Relaxed structures: C3H3N7O3

Biaxial strain was applied to C3H3N7O3 in the (100) plane. Positive strain is tensile. The atoms and the rest of the lattice relaxed, so that the only stress is the imposed one.

C3H3N7O3 (P-1), relaxed in HSE06+D3 (VASP):
{"group": "P-1", "cell": {"a": 5.099, "b": 7.761, "c": 9.415, "alpha": 98.91, "beta": 96.4, "gamma": 104.16}, "sites": [["C", "2i", 0.0423, 0.2566, 0.6831], ["C", "2i", 0.1307, 0.7983, 0.5372], ["C", "2i", 0.3316, 0.8461, 0.6728], ["H", "2i", 0.2452, 0.9025, 0.7642], ["H", "2i", 0.4446, 0.2645, 0.6297], ["H", "2i", 0.4807, 0.0591, 0.3404], ["N", "2i", 0.0938, 0.7258, 0.1005], ["N", "2i", 0.1018, 0.2846, 0.8321], ["N", "2i", 0.1303, 0.2143, 0.4601], ["N", "2i", 0.1968, 0.7725, 0.4007], ["N", "2i", 0.239, 0.2496, 0.6014], ["N", "2i", 0.2513, 0.7317, 0.0254], ["N", "2i", 0.3721, 0.2922, 0.2045], ["O", "2i", 0.254, 0.1398, 0.143], ["O", "2i", 0.3115, 0.4306, 0.1921], ["O", "2i", 0.3931, 0.6807, 0.6991]]}

C3H3N7O3 (P-1), relaxed in rVV10 (our DFT code):
{"group": "P-1", "cell": {"a": 5.111, "b": 7.624, "c": 9.344, "alpha": 98.84, "beta": 96.06, "gamma": 105.54}, "sites": [["C", "2i", 0.0489, 0.2572, 0.6847], ["C", "2i", 0.125, 0.7978, 0.5394], ["C", "2i", 0.3272, 0.8463, 0.6764], ["H", "2i", 0.2433, 0.9046, 0.7699], ["H", "2i", 0.4562, 0.2636, 0.63], ["H", "2i", 0.4791, 0.0573, 0.337], ["N", "2i", 0.0939, 0.7266, 0.0963], ["N", "2i", 0.1064, 0.2846, 0.8362], ["N", "2i", 0.1386, 0.2133, 0.4572], ["N", "2i", 0.192, 0.7707, 0.4006], ["N", "2i", 0.248, 0.2488, 0.6018], ["N", "2i", 0.2514, 0.7328, 0.0184], ["N", "2i", 0.3696, 0.295, 0.1971], ["O", "2i", 0.2464, 0.136, 0.137], ["O", "2i", 0.3146, 0.4383, 0.1847], ["O", "2i", 0.3802, 0.6731, 0.7022]]}

C3H3N7O3 (P-1), -1.6% biaxial strain in the (100) plane, relaxed in HSE06+D3 (VASP):
{"group": "P-1", "cell": {"a": 5.129, "b": 7.636, "c": 9.257, "alpha": 99.24, "beta": 96.31, "gamma": 103.63}, "sites": [["C", "2i", 0.0423, 0.2571, 0.6833], ["C", "2i", 0.1293, 0.7993, 0.5406], ["C", "2i", 0.3297, 0.848, 0.6778], ["H", "2i", 0.2444, 0.9042, 0.772], ["H", "2i", 0.4422, 0.2671, 0.6289], ["H", "2i", 0.486, 0.0552, 0.3359], ["N", "2i", 0.095, 0.7265, 0.0976], ["N", "2i", 0.1007, 0.2854, 0.8348], ["N", "2i", 0.1301, 0.2146, 0.4562], ["N", "2i", 0.1953, 0.7733, 0.4017], ["N", "2i", 0.238, 0.2508, 0.5999], ["N", "2i", 0.2537, 0.7336, 0.0225], ["N", "2i", 0.3712, 0.2931, 0.2012], ["O", "2i", 0.255, 0.1387, 0.1381], ["O", "2i", 0.309, 0.4337, 0.1903], ["O", "2i", 0.3947, 0.68, 0.7021]]}

C3H3N7O3 (P-1), -1.6% biaxial strain in the (100) plane, relaxed in rVV10 (our DFT code):
{"group": "P-1", "cell": {"a": 5.144, "b": 7.5, "c": 9.195, "alpha": 98.83, "beta": 95.98, "gamma": 104.91}, "sites": [["C", "2i", 0.049, 0.2578, 0.6854], ["C", "2i", 0.1241, 0.7991, 0.5416], ["C", "2i", 0.3259, 0.8486, 0.6799], ["H", "2i", 0.243, 0.9067, 0.7758], ["H", "2i", 0.4534, 0.2665, 0.6295], ["H", "2i", 0.4843, 0.0531, 0.3347], ["N", "2i", 0.0945, 0.7276, 0.0931], ["N", "2i", 0.1057, 0.2856, 0.8391], ["N", "2i", 0.1378, 0.2135, 0.4541], ["N", "2i", 0.1905, 0.7716, 0.4006], ["N", "2i", 0.2468, 0.2501, 0.6008], ["N", "2i", 0.2533, 0.7356, 0.0154], ["N", "2i", 0.3682, 0.2958, 0.1953], ["O", "2i", 0.2473, 0.1353, 0.1342], ["O", "2i", 0.3114, 0.4416, 0.184], ["O", "2i", 0.383, 0.6729, 0.7042]]}

C3H3N7O3 (P-1), -1.6% biaxial strain in the (100) plane, relaxed in r2SCAN+D3(BJ) (our DFT code):
{"group": "P-1", "cell": {"a": 5.13, "b": 7.522, "c": 9.14, "alpha": 99.21, "beta": 96.29, "gamma": 104.31}, "sites": [["C", "2i", 0.048, 0.2575, 0.6846], ["C", "2i", 0.1257, 0.8013, 0.5423], ["C", "2i", 0.3282, 0.8503, 0.6807], ["H", "2i", 0.2456, 0.9071, 0.7771], ["H", "2i", 0.4487, 0.2655, 0.6292], ["H", "2i", 0.4853, 0.0519, 0.3335], ["N", "2i", 0.091, 0.7238, 0.094], ["N", "2i", 0.1066, 0.2873, 0.8385], ["N", "2i", 0.1342, 0.2106, 0.4536], ["N", "2i", 0.1907, 0.7724, 0.4014], ["N", "2i", 0.2435, 0.2484, 0.6001], ["N", "2i", 0.2484, 0.73, 0.0173], ["N", "2i", 0.3702, 0.2929, 0.197], ["O", "2i", 0.2535, 0.1357, 0.1336], ["O", "2i", 0.3106, 0.4359, 0.187], ["O", "2i", 0.3894, 0.6778, 0.7034]]}

C3H3N7O3 (P-1), -0.8% biaxial strain in the (100) plane, relaxed in HSE06+D3 (VASP):
{"group": "P-1", "cell": {"a": 5.111, "b": 7.697, "c": 9.332, "alpha": 99.24, "beta": 96.36, "gamma": 103.83}, "sites": [["C", "2i", 0.0414, 0.2572, 0.6832], ["C", "2i", 0.1307, 0.7988, 0.5392], ["C", "2i", 0.3311, 0.8473, 0.6758], ["H", "2i", 0.2448, 0.9036, 0.7686], ["H", "2i", 0.4429, 0.2662, 0.6295], ["H", "2i", 0.4829, 0.0568, 0.3373], ["N", "2i", 0.0959, 0.7258, 0.0991], ["N", "2i", 0.1001, 0.2857, 0.8336], ["N", "2i", 0.1297, 0.2145, 0.4581], ["N", "2i", 0.197, 0.7727, 0.4014], ["N", "2i", 0.2378, 0.2505, 0.6007], ["N", "2i", 0.2543, 0.7327, 0.0241], ["N", "2i", 0.3708, 0.2922, 0.2024], ["O", "2i", 0.2536, 0.1387, 0.1399], ["O", "2i", 0.3093, 0.4317, 0.1909], ["O", "2i", 0.3947, 0.6807, 0.701]]}

C3H3N7O3 (P-1), -0.8% biaxial strain in the (100) plane, relaxed in rVV10 (our DFT code):
{"group": "P-1", "cell": {"a": 5.125, "b": 7.56, "c": 9.27, "alpha": 98.83, "beta": 96.05, "gamma": 105.1}, "sites": [["C", "2i", 0.0475, 0.2573, 0.686], ["C", "2i", 0.1257, 0.7982, 0.5395], ["C", "2i", 0.3276, 0.847, 0.6772], ["H", "2i", 0.2441, 0.9054, 0.7718], ["H", "2i", 0.4536, 0.2649, 0.6308], ["H", "2i", 0.4807, 0.056, 0.3368], ["N", "2i", 0.0961, 0.7282, 0.0939], ["N", "2i", 0.1044, 0.2846, 0.8386], ["N", "2i", 0.1372, 0.2137, 0.4567], ["N", "2i", 0.1927, 0.7713, 0.3997], ["N", "2i", 0.2461, 0.2494, 0.6023], ["N", "2i", 0.2546, 0.7359, 0.0162], ["N", "2i", 0.3678, 0.2961, 0.1968], ["O", "2i", 0.2454, 0.1364, 0.1367], ["O", "2i", 0.3123, 0.4408, 0.1842], ["O", "2i", 0.3826, 0.6725, 0.7026]]}

C3H3N7O3 (P-1), -0.8% biaxial strain in the (100) plane, relaxed in r2SCAN+D3(BJ) (our DFT code):
{"group": "P-1", "cell": {"a": 5.113, "b": 7.583, "c": 9.214, "alpha": 99.21, "beta": 96.36, "gamma": 104.46}, "sites": [["C", "2i", 0.0462, 0.2569, 0.6852], ["C", "2i", 0.1278, 0.8005, 0.5403], ["C", "2i", 0.3303, 0.8488, 0.6781], ["H", "2i", 0.2473, 0.9059, 0.7732], ["H", "2i", 0.4483, 0.2638, 0.6304], ["H", "2i", 0.4813, 0.0548, 0.3357], ["N", "2i", 0.0927, 0.7245, 0.0948], ["N", "2i", 0.105, 0.2863, 0.8379], ["N", "2i", 0.133, 0.2107, 0.4561], ["N", "2i", 0.1931, 0.7721, 0.4005], ["N", "2i", 0.2424, 0.2476, 0.6015], ["N", "2i", 0.2496, 0.7302, 0.0181], ["N", "2i", 0.3696, 0.2933, 0.1986], ["O", "2i", 0.2516, 0.1369, 0.1361], ["O", "2i", 0.3113, 0.4353, 0.1875], ["O", "2i", 0.3896, 0.6774, 0.7016]]}

C3H3N7O3 (P-1), +0.8% biaxial strain in the (100) plane, relaxed in HSE06+D3 (VASP):
{"group": "P-1", "cell": {"a": 5.086, "b": 7.818, "c": 9.483, "alpha": 99.24, "beta": 96.41, "gamma": 104.39}, "sites": [["C", "2i", 0.0406, 0.2562, 0.6818], ["C", "2i", 0.1333, 0.7984, 0.5374], ["C", "2i", 0.3348, 0.846, 0.6724], ["H", "2i", 0.2487, 0.9032, 0.7631], ["H", "2i", 0.4439, 0.2633, 0.6287], ["H", "2i", 0.4755, 0.0606, 0.3404], ["N", "2i", 0.0946, 0.7256, 0.1027], ["N", "2i", 0.1007, 0.2839, 0.8299], ["N", "2i", 0.1283, 0.2137, 0.4601], ["N", "2i", 0.1994, 0.7725, 0.4017], ["N", "2i", 0.2375, 0.249, 0.6006], ["N", "2i", 0.2514, 0.7309, 0.0275], ["N", "2i", 0.3717, 0.2916, 0.2045], ["O", "2i", 0.2521, 0.1397, 0.1428], ["O", "2i", 0.3127, 0.4292, 0.192], ["O", "2i", 0.3936, 0.6813, 0.6988]]}

C3H3N7O3 (P-1), +0.8% biaxial strain in the (100) plane, relaxed in rVV10 (our DFT code):
{"group": "P-1", "cell": {"a": 5.099, "b": 7.679, "c": 9.42, "alpha": 98.83, "beta": 96.11, "gamma": 105.99}, "sites": [["C", "2i", 0.046, 0.257, 0.6826], ["C", "2i", 0.1287, 0.7974, 0.5399], ["C", "2i", 0.3312, 0.8455, 0.6763], ["H", "2i", 0.2474, 0.904, 0.7687], ["H", "2i", 0.4542, 0.2625, 0.6284], ["H", "2i", 0.4729, 0.059, 0.3366], ["N", "2i", 0.0957, 0.7266, 0.0995], ["N", "2i", 0.1041, 0.2842, 0.8329], ["N", "2i", 0.1356, 0.2132, 0.457], ["N", "2i", 0.1956, 0.7705, 0.4023], ["N", "2i", 0.2454, 0.2484, 0.6005], ["N", "2i", 0.2523, 0.7325, 0.0215], ["N", "2i", 0.3681, 0.2952, 0.197], ["O", "2i", 0.2431, 0.1369, 0.137], ["O", "2i", 0.3147, 0.4378, 0.1846], ["O", "2i", 0.3812, 0.673, 0.7024]]}

C3H3N7O3 (P-1), +0.8% biaxial strain in the (100) plane, relaxed in r2SCAN+D3(BJ) (our DFT code):
{"group": "P-1", "cell": {"a": 5.088, "b": 7.702, "c": 9.363, "alpha": 99.21, "beta": 96.43, "gamma": 105.09}, "sites": [["C", "2i", 0.0457, 0.2567, 0.6824], ["C", "2i", 0.1298, 0.7999, 0.54], ["C", "2i", 0.3328, 0.8474, 0.6765], ["H", "2i", 0.2491, 0.9046, 0.7693], ["H", "2i", 0.4498, 0.2615, 0.6285], ["H", "2i", 0.4753, 0.0579, 0.3363], ["N", "2i", 0.0915, 0.7232, 0.0999], ["N", "2i", 0.1058, 0.2861, 0.8328], ["N", "2i", 0.1323, 0.2102, 0.457], ["N", "2i", 0.1951, 0.7714, 0.4024], ["N", "2i", 0.2426, 0.2467, 0.6002], ["N", "2i", 0.2467, 0.7276, 0.023], ["N", "2i", 0.3708, 0.2924, 0.1993], ["O", "2i", 0.2509, 0.1377, 0.1372], ["O", "2i", 0.3142, 0.4323, 0.1879], ["O", "2i", 0.3879, 0.6781, 0.7009]]}

C3H3N7O3 (P-1), +1.6% biaxial strain in the (100) plane, relaxed in HSE06+D3 (VASP):
{"group": "P-1", "cell": {"a": 5.075, "b": 7.88, "c": 9.558, "alpha": 99.24, "beta": 96.51, "gamma": 104.67}, "sites": [["C", "2i", 0.0407, 0.2559, 0.6807], ["C", "2i", 0.1345, 0.7982, 0.537], ["C", "2i", 0.3365, 0.8452, 0.6713], ["H", "2i", 0.2505, 0.9022, 0.761], ["H", "2i", 0.4447, 0.2618, 0.6279], ["H", "2i", 0.4722, 0.0622, 0.341], ["N", "2i", 0.0933, 0.7252, 0.105], ["N", "2i", 0.1017, 0.2837, 0.8277], ["N", "2i", 0.1277, 0.2132, 0.4607], ["N", "2i", 0.2, 0.7722, 0.4023], ["N", "2i", 0.2377, 0.2482, 0.6001], ["N", "2i", 0.2496, 0.7298, 0.03], ["N", "2i", 0.3719, 0.2919, 0.2057], ["O", "2i", 0.2517, 0.141, 0.1438], ["O", "2i", 0.314, 0.4286, 0.1933], ["O", "2i", 0.3933, 0.6813, 0.6975]]}

C3H3N7O3 (P-1), +1.6% biaxial strain in the (100) plane, relaxed in rVV10 (our DFT code):
{"group": "P-1", "cell": {"a": 5.088, "b": 7.74, "c": 9.494, "alpha": 98.84, "beta": 96.16, "gamma": 106.29}, "sites": [["C", "2i", 0.0454, 0.2571, 0.683], ["C", "2i", 0.1299, 0.7967, 0.538], ["C", "2i", 0.3328, 0.8444, 0.6737], ["H", "2i", 0.2491, 0.9033, 0.7649], ["H", "2i", 0.4544, 0.2616, 0.6293], ["H", "2i", 0.4697, 0.0611, 0.339], ["N", "2i", 0.0955, 0.7256, 0.1003], ["N", "2i", 0.1042, 0.2842, 0.8322], ["N", "2i", 0.1348, 0.2132, 0.4592], ["N", "2i", 0.1968, 0.7698, 0.4014], ["N", "2i", 0.245, 0.248, 0.6017], ["N", "2i", 0.2513, 0.7305, 0.0224], ["N", "2i", 0.3684, 0.2946, 0.1986], ["O", "2i", 0.2424, 0.1371, 0.1393], ["O", "2i", 0.3161, 0.4362, 0.1856], ["O", "2i", 0.3807, 0.6731, 0.7005]]}

C3H3N7O3 (P-1), +1.6% biaxial strain in the (100) plane, relaxed in r2SCAN+D3(BJ) (our DFT code):
{"group": "P-1", "cell": {"a": 5.079, "b": 7.763, "c": 9.437, "alpha": 99.22, "beta": 96.48, "gamma": 105.39}, "sites": [["C", "2i", 0.0454, 0.2565, 0.6816], ["C", "2i", 0.1309, 0.7995, 0.5392], ["C", "2i", 0.3342, 0.8465, 0.6749], ["H", "2i", 0.2505, 0.9038, 0.7667], ["H", "2i", 0.4502, 0.2605, 0.6282], ["H", "2i", 0.4723, 0.0596, 0.3375], ["N", "2i", 0.0907, 0.7226, 0.1019], ["N", "2i", 0.1063, 0.2858, 0.8309], ["N", "2i", 0.1317, 0.21, 0.458], ["N", "2i", 0.196, 0.7711, 0.4026], ["N", "2i", 0.2425, 0.2463, 0.6002], ["N", "2i", 0.2451, 0.7262, 0.0251], ["N", "2i", 0.3713, 0.2922, 0.2005], ["O", "2i", 0.2507, 0.1384, 0.1385], ["O", "2i", 0.3156, 0.4311, 0.1888], ["O", "2i", 0.3873, 0.6782, 0.6996]]}

C3H3N7O3 (P-1), +1.6% biaxial strain in the (100) plane, other dimensions held, relaxed in HSE06+D3 (VASP):
{"group": "P-1", "cell": {"a": 5.107, "b": 7.884, "c": 9.558, "alpha": 99.23, "beta": 96.47, "gamma": 104.37}, "sites": [["C", "2i", 0.0397, 0.2559, 0.6807], ["C", "2i", 0.1346, 0.7983, 0.5367], ["C", "2i", 0.3357, 0.8452, 0.6707], ["H", "2i", 0.2501, 0.9019, 0.7606], ["H", "2i", 0.4408, 0.2626, 0.6277], ["H", "2i", 0.4753, 0.0622, 0.3418], ["N", "2i", 0.0923, 0.7246, 0.1047], ["N", "2i", 0.101, 0.284, 0.8276], ["N", "2i", 0.1259, 0.2135, 0.4605], ["N", "2i", 0.1997, 0.7725, 0.402], ["N", "2i", 0.2354, 0.2484, 0.5998], ["N", "2i", 0.247, 0.7289, 0.0294], ["N", "2i", 0.3735, 0.2921, 0.2064], ["O", "2i", 0.255, 0.1416, 0.1446], ["O", "2i", 0.3156, 0.4287, 0.1939], ["O", "2i", 0.3938, 0.6816, 0.6966]]}

C3H3N7O3 (P-1), +1.6% biaxial strain in the (100) plane, other dimensions held, relaxed in rVV10 (our DFT code):
{"group": "P-1", "cell": {"a": 5.119, "b": 7.744, "c": 9.494, "alpha": 98.83, "beta": 96.14, "gamma": 105.75}, "sites": [["C", "2i", 0.0427, 0.2562, 0.6824], ["C", "2i", 0.1317, 0.7973, 0.5383], ["C", "2i", 0.3336, 0.8441, 0.6735], ["H", "2i", 0.2504, 0.9027, 0.7651], ["H", "2i", 0.449, 0.2618, 0.6284], ["H", "2i", 0.4713, 0.062, 0.3394], ["N", "2i", 0.0958, 0.7272, 0.1004], ["N", "2i", 0.1018, 0.283, 0.8315], ["N", "2i", 0.1315, 0.2133, 0.4583], ["N", "2i", 0.1982, 0.771, 0.4016], ["N", "2i", 0.2411, 0.2479, 0.6007], ["N", "2i", 0.2499, 0.7324, 0.0219], ["N", "2i", 0.3695, 0.2964, 0.1988], ["O", "2i", 0.2457, 0.1398, 0.1393], ["O", "2i", 0.3177, 0.4382, 0.1855], ["O", "2i", 0.3826, 0.6727, 0.6997]]}

C3H3N7O3 (P-1), +1.6% biaxial strain in the (100) plane, other dimensions held, relaxed in r2SCAN+D3(BJ) (our DFT code):
{"group": "P-1", "cell": {"a": 5.108, "b": 7.767, "c": 9.437, "alpha": 99.21, "beta": 96.47, "gamma": 105.05}, "sites": [["C", "2i", 0.0425, 0.2556, 0.682], ["C", "2i", 0.133, 0.7995, 0.5385], ["C", "2i", 0.3355, 0.8458, 0.6739], ["H", "2i", 0.2526, 0.9029, 0.766], ["H", "2i", 0.4446, 0.2607, 0.6283], ["H", "2i", 0.473, 0.0607, 0.3387], ["N", "2i", 0.0916, 0.7238, 0.1012], ["N", "2i", 0.1036, 0.2844, 0.8312], ["N", "2i", 0.1281, 0.2105, 0.4581], ["N", "2i", 0.1976, 0.7719, 0.4019], ["N", "2i", 0.2384, 0.2461, 0.6002], ["N", "2i", 0.2445, 0.7272, 0.024], ["N", "2i", 0.3719, 0.2939, 0.2015], ["O", "2i", 0.2527, 0.1407, 0.1395], ["O", "2i", 0.317, 0.4329, 0.1895], ["O", "2i", 0.3893, 0.6775, 0.698]]}
